Tetragonal LiInGeSe4 from first principles

This crystal was derived from AgInGeSe4 (I-4) by replacing Ag by Li.

How was it computed?
VASP relaxed the cell in HSE06, with PBE PAW potentials (Li_sv, Ge_d, Se, In_d), a 520 eV cutoff, Gaussian smearing of 0.02 eV, 25% exact exchange screened at 0.2 1/Å, and energies, forces and stresses corrected to twice the k-points along each axis by r2SCAN's change. A copy was also relaxed with r2SCAN (VASP) and the machine-learned potential PET-OMat-S.

Computing times, on virtual CPUs of a shared Intel Xeon server
Method | k-points | One run
HSE06 (VASP) | 3×3×3 | not given
r2SCAN (VASP) | 6×6×6 | not given
MS2 (GPAW) | 6×6×6 | 2.9 min on 4 CPUs
r2SCAN50 (VASP) | 4×4×4 | not given
PET-OMat-S | n/a | under 1 s on 1 CPU
One run is the wall time to compute the 7-atom cell from scratch, at fixed geometry with those k-points, plus any analysis of its bands, orbitals and charges, which differs between methods. Semilocal runs correct the energies, forces and stresses of HSE06 (VASP) for a coarse k-mesh, and a single run's time leaves them out.

The HSE06 k-mesh is coarse, which can put its gap about 0.05 eV off.

Where are the atoms?
The crystal is tetragonal (I-4). Its primitive cell in extended XYZ format, in Å:
7
Lattice="-2.904 2.904 5.476 2.904 -2.904 5.476 2.904 2.904 -5.476" pbc="T T T"
Ge 0 0 5.476
Se 1.468 -1.229 6.866
Se 1.675 1.436 -1.39
Se 1.436 4.133 1.39
Se 1.229 1.468 4.086
Li 0 0 0
In 2.904 0 2.738

What does the calculation predict?
Property | Method and value
Band gap (eV) | HSE06 gives 2.57, r2SCAN gives 2.02
Formation energy (eV/atom) | HSE06 gives −0.708, r2SCAN gives −0.731, PET-OMat-S gives −0.610
Volume per atom (Å³) | HSE06 gives 26.39, r2SCAN gives 26.25, PET-OMat-S gives 27.03
Bulk modulus (GPa) | PET-OMat-S gives 21

In HSE06 the gap is direct; the valence edge is mainly Se p; the conduction edge is mainly Se p, Se s and In s. r2SCAN50 typically makes a semiconductor's gap 2.2 eV too wide. The hybrid r2SCAN50 in the program VASP disagrees on the band gap, giving 4.89 eV. Local-orbital WC in the program SIESTA disagrees on the band gap, giving 1.26 eV.

What is known of its stability?
At 0 K, local-orbital WC in the program SIESTA finds no imaginary vibration at the zone centre.